Relaxed structures: Ta2WMoAl12

Shear strain was applied to Ta2WMoAl12 between [001] and [010]. The strain is the decrease of the right angle between them, in hundredths of a radian. Indices refer to the conventional cell of the ordered crystal (Pmmm). On the tetragonal axes of the simpler crystal in which Mo and W aren't told apart, [001] is of the type <001> and [010] is of the type <100>. Only the atoms relaxed in the strained cells.

Ta2WMoAl12 (Pmmm), +1.5% shear strain between [001] and [010], relaxed in PBEsol (VASP):
{"group": "P2/m", "cell": {"a": 7.625, "b": 3.815, "c": 8.376, "beta": 90.86}, "sites": [["Al", "1c", 0, 0, 0.5], ["Al", "1g", 0.5, 0, 0.5], ["Al", "2m", 0.2495, 0, 0.2469], ["Al", "2m", 0.2502, 0, 0.7532], ["Al", "2n", 0.0002, 0.5, 0.2466], ["Al", "2n", 0.2495, 0.5, 0.0001], ["Al", "2n", 0.4998, 0.5, 0.753], ["Mo", "1d", 0.5, 0, 0], ["Ta", "2n", 0.2499, 0.5, 0.5], ["W", "1a", 0, 0, 0]]}

Ta2WMoAl12 (Pmmm), +3% shear strain between [001] and [010], relaxed in PBEsol (VASP):
{"group": "P2/m", "cell": {"a": 7.626, "b": 3.815, "c": 8.377, "beta": 91.72}, "sites": [["Al", "1c", 0, 0, 0.5], ["Al", "1g", 0.5, 0, 0.5], ["Al", "2m", 0.2491, 0, 0.247], ["Al", "2m", 0.2506, 0, 0.7532], ["Al", "2n", 0.0005, 0.5, 0.2466], ["Al", "2n", 0.2495, 0.5, 0.0002], ["Al", "2n", 0.4995, 0.5, 0.753], ["Mo", "1d", 0.5, 0, 0], ["Ta", "2n", 0.2499, 0.5, 0.5], ["W", "1a", 0, 0, 0]]}

Ta2WMoAl12 (Pmmm), +4.5% shear strain between [001] and [010], relaxed in PBEsol (VASP):
{"group": "P2/m", "cell": {"a": 7.627, "b": 3.815, "c": 8.378, "beta": 92.58}, "sites": [["Al", "1c", 0, 0, 0.5], ["Al", "1g", 0.5, 0, 0.5], ["Al", "2m", 0.2487, 0, 0.2472], ["Al", "2m", 0.2511, 0, 0.7531], ["Al", "2n", 0.0007, 0.5, 0.2465], ["Al", "2n", 0.2495, 0.5, 0.0003], ["Al", "2n", 0.4993, 0.5, 0.753], ["Mo", "1d", 0.5, 0, 0], ["Ta", "2n", 0.2499, 0.5, 0.5001], ["W", "1a", 0, 0, 0]]}
